Relaxed structures: NaLiMn3O6

A uniaxial stress strained NaLiMn3O6 along [100]. Positive strain is tensile. Indices refer to the conventional cell of the ordered crystal (C2). The atoms and the rest of the lattice relaxed, so that the only stress is the imposed one.

NaLiMn3O6 (C2), +1% uniaxial strain along [100], spin-polarized, relaxed in PBEsol (VASP):
{"group": "C2", "cell": {"a": 5.359, "b": 8.408, "c": 5.498, "beta": 110.86}, "sites": [["Li", "2b", 0, 0.6804, 0.5], ["Mn", "2a", 0, 0.1663, 0], ["Mn", "2a", 0, 0.4995, 0], ["Mn", "2a", 0, 0.8308, 0], ["Na", "2b", 0, 0.3296, 0.5], ["O", "4c", 0.1944, 0.6649, 0.2132], ["O", "4c", 0.2131, 0.3306, 0.2016], ["O", "4c", 0.245, 0.0011, 0.1826]]}

NaLiMn3O6 (C2), +2% uniaxial strain along [100], spin-polarized, relaxed in PBEsol (VASP):
{"group": "C2", "cell": {"a": 5.413, "b": 8.393, "c": 5.503, "beta": 111.22}, "sites": [["Li", "2b", 0, 0.6832, 0.5], ["Mn", "2a", 0, 0.1661, 0], ["Mn", "2a", 0, 0.4993, 0], ["Mn", "2a", 0, 0.8306, 0], ["Na", "2b", 0, 0.3295, 0.5], ["O", "4c", 0.1934, 0.6648, 0.214], ["O", "4c", 0.212, 0.3301, 0.2026], ["O", "4c", 0.2458, 0.0008, 0.1801]]}

NaLiMn3O6 (C2), +3% uniaxial strain along [100], spin-polarized, relaxed in PBEsol (VASP):
{"group": "C2", "cell": {"a": 5.466, "b": 8.378, "c": 5.507, "beta": 111.59}, "sites": [["Li", "2b", 0, 0.6859, 0.5], ["Mn", "2a", 0, 0.1659, 0], ["Mn", "2a", 0, 0.499, 0], ["Mn", "2a", 0, 0.8303, 0], ["Na", "2b", 0, 0.3293, 0.5], ["O", "4c", 0.1922, 0.6647, 0.2149], ["O", "4c", 0.2109, 0.3296, 0.2036], ["O", "4c", 0.2464, 0.0005, 0.1775]]}

NaLiMn3O6 (C2), +3% uniaxial strain along [100], other dimensions held, spin-polarized, relaxed in PBEsol (VASP):
{"group": "C2", "cell": {"a": 5.466, "b": 8.424, "c": 5.514, "beta": 111.03}, "sites": [["Li", "2b", 0, 0.6858, 0.5], ["Mn", "2a", 0, 0.1657, 0], ["Mn", "2a", 0, 0.4992, 0], ["Mn", "2a", 0, 0.8303, 0], ["Na", "2b", 0, 0.3294, 0.5], ["O", "4c", 0.1897, 0.6649, 0.2138], ["O", "4c", 0.2084, 0.3295, 0.2015], ["O", "4c", 0.2443, 0.0003, 0.1763]]}
